Relaxed structures: Sn5Ge11

In Sn5Ge11, every Sn atom was replaced by Si or Pb. Each began in the structure of Sn5Ge11, and the atoms and the lattice relaxed within its symmetry.

Sn5Ge11 (P3m1), relaxed in r2SCAN (VASP):
{"group": "P3m1", "cell": {"a": 4.202, "c": 27.764}, "sites": [["Ge", "1a", 0, 0, 0.0117], ["Ge", "1a", 0, 0, 0.2587], ["Ge", "1a", 0, 0, 0.5183], ["Ge", "1a", 0, 0, 0.7647], ["Ge", "1c", "2/3", "1/3", 0.142], ["Ge", "1c", "2/3", "1/3", 0.2311], ["Ge", "1c", "2/3", "1/3", 0.3888], ["Ge", "1c", "2/3", "1/3", 0.6479], ["Ge", "1c", "2/3", "1/3", 0.737], ["Ge", "1c", "2/3", "1/3", 0.895], ["Ge", "1c", "2/3", "1/3", 0.9841], ["Sn", "1a", 0, 0, 0.1077], ["Sn", "1a", 0, 0, 0.3546], ["Sn", "1a", 0, 0, 0.6136], ["Sn", "1a", 0, 0, 0.8607], ["Sn", "1c", "2/3", "1/3", 0.4841]]}

Sn5Ge11 (P3m1), relaxed in PBEsol (Quantum ESPRESSO):
{"group": "P3m1", "cell": {"a": 4.192, "c": 27.686}, "sites": [["Ge", "1a", 0, 0, 0.0116], ["Ge", "1a", 0, 0, 0.2586], ["Ge", "1a", 0, 0, 0.5184], ["Ge", "1a", 0, 0, 0.7646], ["Ge", "1c", "2/3", "1/3", 0.142], ["Ge", "1c", "2/3", "1/3", 0.2313], ["Ge", "1c", "2/3", "1/3", 0.3889], ["Ge", "1c", "2/3", "1/3", 0.6479], ["Ge", "1c", "2/3", "1/3", 0.7372], ["Ge", "1c", "2/3", "1/3", 0.8949], ["Ge", "1c", "2/3", "1/3", 0.9842], ["Sn", "1a", 0, 0, 0.1075], ["Sn", "1a", 0, 0, 0.3546], ["Sn", "1a", 0, 0, 0.6136], ["Sn", "1a", 0, 0, 0.8605], ["Sn", "1c", "2/3", "1/3", 0.4841]]}

Sn5Ge11 (P3m1), relaxed in LDA (CP2K):
{"group": "P3m1", "cell": {"a": 4.131, "c": 27.279}, "sites": [["Ge", "1a", 0, 0, 0.0118], ["Ge", "1a", 0, 0, 0.2588], ["Ge", "1a", 0, 0, 0.5183], ["Ge", "1a", 0, 0, 0.7648], ["Ge", "1c", "2/3", "1/3", 0.1418], ["Ge", "1c", "2/3", "1/3", 0.2312], ["Ge", "1c", "2/3", "1/3", 0.3888], ["Ge", "1c", "2/3", "1/3", 0.6477], ["Ge", "1c", "2/3", "1/3", 0.7371], ["Ge", "1c", "2/3", "1/3", 0.8948], ["Ge", "1c", "2/3", "1/3", 0.9841], ["Sn", "1a", 0, 0, 0.1077], ["Sn", "1a", 0, 0, 0.3547], ["Sn", "1a", 0, 0, 0.6136], ["Sn", "1a", 0, 0, 0.8607], ["Sn", "1c", "2/3", "1/3", 0.4842]]}

Si5Ge11 (P3m1), relaxed in r2SCAN (VASP):
{"group": "P3m1", "cell": {"a": 3.937, "c": 26.018}, "sites": [["Ge", "1a", 0, 0, 0.0172], ["Ge", "1a", 0, 0, 0.268], ["Ge", "1a", 0, 0, 0.5151], ["Ge", "1a", 0, 0, 0.7662], ["Ge", "1c", "2/3", "1/3", 0.1403], ["Ge", "1c", "2/3", "1/3", 0.235], ["Ge", "1c", "2/3", "1/3", 0.3914], ["Ge", "1c", "2/3", "1/3", 0.6385], ["Ge", "1c", "2/3", "1/3", 0.7332], ["Ge", "1c", "2/3", "1/3", 0.8894], ["Ge", "1c", "2/3", "1/3", 0.9842], ["Si", "1a", 0, 0, 0.1098], ["Si", "1a", 0, 0, 0.3606], ["Si", "1a", 0, 0, 0.608], ["Si", "1a", 0, 0, 0.8589], ["Si", "1c", "2/3", "1/3", 0.4842]]}

Si5Ge11 (P3m1), relaxed in PBEsol (Quantum ESPRESSO):
{"group": "P3m1", "cell": {"a": 3.935, "c": 25.967}, "sites": [["Ge", "1a", 0, 0, 0.0171], ["Ge", "1a", 0, 0, 0.268], ["Ge", "1a", 0, 0, 0.515], ["Ge", "1a", 0, 0, 0.7662], ["Ge", "1c", "2/3", "1/3", 0.1403], ["Ge", "1c", "2/3", "1/3", 0.2351], ["Ge", "1c", "2/3", "1/3", 0.3914], ["Ge", "1c", "2/3", "1/3", 0.6384], ["Ge", "1c", "2/3", "1/3", 0.7333], ["Ge", "1c", "2/3", "1/3", 0.8893], ["Ge", "1c", "2/3", "1/3", 0.9841], ["Si", "1a", 0, 0, 0.1098], ["Si", "1a", 0, 0, 0.3607], ["Si", "1a", 0, 0, 0.608], ["Si", "1a", 0, 0, 0.8589], ["Si", "1c", "2/3", "1/3", 0.4843]]}

Si5Ge11 (P3m1), relaxed in LDA (CP2K):
{"group": "P3m1", "cell": {"a": 3.888, "c": 25.689}, "sites": [["Ge", "1a", 0, 0, 0.0169], ["Ge", "1a", 0, 0, 0.2676], ["Ge", "1a", 0, 0, 0.5152], ["Ge", "1a", 0, 0, 0.7661], ["Ge", "1c", "2/3", "1/3", 0.1403], ["Ge", "1c", "2/3", "1/3", 0.2349], ["Ge", "1c", "2/3", "1/3", 0.3913], ["Ge", "1c", "2/3", "1/3", 0.6388], ["Ge", "1c", "2/3", "1/3", 0.7334], ["Ge", "1c", "2/3", "1/3", 0.8896], ["Ge", "1c", "2/3", "1/3", 0.9842], ["Si", "1a", 0, 0, 0.1097], ["Si", "1a", 0, 0, 0.3604], ["Si", "1a", 0, 0, 0.6082], ["Si", "1a", 0, 0, 0.859], ["Si", "1c", "2/3", "1/3", 0.4843]]}

Pb5Ge11 (P3m1), relaxed in PBEsol (Quantum ESPRESSO):
{"group": "P3m1", "cell": {"a": 4.265, "c": 28.455}, "sites": [["Ge", "1a", 0, 0, 0.01], ["Ge", "1a", 0, 0, 0.255], ["Ge", "1a", 0, 0, 0.5203], ["Ge", "1a", 0, 0, 0.7646], ["Ge", "1c", "2/3", "1/3", 0.1426], ["Ge", "1c", "2/3", "1/3", 0.2295], ["Ge", "1c", "2/3", "1/3", 0.3878], ["Ge", "1c", "2/3", "1/3", 0.6523], ["Ge", "1c", "2/3", "1/3", 0.7391], ["Ge", "1c", "2/3", "1/3", 0.8973], ["Ge", "1c", "2/3", "1/3", 0.9843], ["Pb", "1a", 0, 0, 0.1061], ["Pb", "1a", 0, 0, 0.3513], ["Pb", "1a", 0, 0, 0.6157], ["Pb", "1a", 0, 0, 0.8607], ["Pb", "1c", "2/3", "1/3", 0.4835]]}

Pb5Ge11 (P3m1), relaxed in LDA (CP2K):
{"group": "P3m1", "cell": {"a": 4.188, "c": 27.751}, "sites": [["Ge", "1a", 0, 0, 0.0106], ["Ge", "1a", 0, 0, 0.2565], ["Ge", "1a", 0, 0, 0.5193], ["Ge", "1a", 0, 0, 0.7646], ["Ge", "1c", "2/3", "1/3", 0.1422], ["Ge", "1c", "2/3", "1/3", 0.2301], ["Ge", "1c", "2/3", "1/3", 0.3881], ["Ge", "1c", "2/3", "1/3", 0.6503], ["Ge", "1c", "2/3", "1/3", 0.7383], ["Ge", "1c", "2/3", "1/3", 0.8962], ["Ge", "1c", "2/3", "1/3", 0.9841], ["Pb", "1a", 0, 0, 0.1069], ["Pb", "1a", 0, 0, 0.3529], ["Pb", "1a", 0, 0, 0.615], ["Pb", "1a", 0, 0, 0.8609], ["Pb", "1c", "2/3", "1/3", 0.4839]]}

Pb5Ge11 (P3m1), held on the lattice of Sn5Ge11, relaxed in r2SCAN (VASP):
{"group": "P3m1", "cell": {"a": 4.203, "c": 27.755}, "sites": [["Ge", "1a", 0, 0, 0.0099], ["Ge", "1a", 0, 0, 0.2552], ["Ge", "1a", 0, 0, 0.5199], ["Ge", "1a", 0, 0, 0.7644], ["Ge", "1c", "2/3", "1/3", 0.1425], ["Ge", "1c", "2/3", "1/3", 0.23], ["Ge", "1c", "2/3", "1/3", 0.3879], ["Ge", "1c", "2/3", "1/3", 0.6517], ["Ge", "1c", "2/3", "1/3", 0.7392], ["Ge", "1c", "2/3", "1/3", 0.897], ["Ge", "1c", "2/3", "1/3", 0.9845], ["Pb", "1a", 0, 0, 0.1063], ["Pb", "1a", 0, 0, 0.3518], ["Pb", "1a", 0, 0, 0.6155], ["Pb", "1a", 0, 0, 0.8608], ["Pb", "1c", "2/3", "1/3", 0.4837]]}

Pb5Ge11 (P3m1), held on the lattice of Sn5Ge11, relaxed in PBEsol (Quantum ESPRESSO):
{"group": "P3m1", "cell": {"a": 4.193, "c": 27.671}, "sites": [["Ge", "1a", 0, 0, 0.0097], ["Ge", "1a", 0, 0, 0.2548], ["Ge", "1a", 0, 0, 0.52], ["Ge", "1a", 0, 0, 0.7641], ["Ge", "1c", "2/3", "1/3", 0.1427], ["Ge", "1c", "2/3", "1/3", 0.2303], ["Ge", "1c", "2/3", "1/3", 0.3877], ["Ge", "1c", "2/3", "1/3", 0.652], ["Ge", "1c", "2/3", "1/3", 0.7396], ["Ge", "1c", "2/3", "1/3", 0.8971], ["Ge", "1c", "2/3", "1/3", 0.9848], ["Pb", "1a", 0, 0, 0.1061], ["Pb", "1a", 0, 0, 0.3513], ["Pb", "1a", 0, 0, 0.6156], ["Pb", "1a", 0, 0, 0.8605], ["Pb", "1c", "2/3", "1/3", 0.4835]]}

Pb5Ge11 (P3m1), held on the lattice of Sn5Ge11, relaxed in LDA (CP2K):
{"group": "P3m1", "cell": {"a": 4.132, "c": 27.267}, "sites": [["Ge", "1a", 0, 0, 0.0105], ["Ge", "1a", 0, 0, 0.2564], ["Ge", "1a", 0, 0, 0.5193], ["Ge", "1a", 0, 0, 0.7645], ["Ge", "1c", "2/3", "1/3", 0.1422], ["Ge", "1c", "2/3", "1/3", 0.2304], ["Ge", "1c", "2/3", "1/3", 0.3881], ["Ge", "1c", "2/3", "1/3", 0.6504], ["Ge", "1c", "2/3", "1/3", 0.7386], ["Ge", "1c", "2/3", "1/3", 0.8962], ["Ge", "1c", "2/3", "1/3", 0.9845], ["Pb", "1a", 0, 0, 0.1067], ["Pb", "1a", 0, 0, 0.3527], ["Pb", "1a", 0, 0, 0.6149], ["Pb", "1a", 0, 0, 0.8608], ["Pb", "1c", "2/3", "1/3", 0.4838]]}
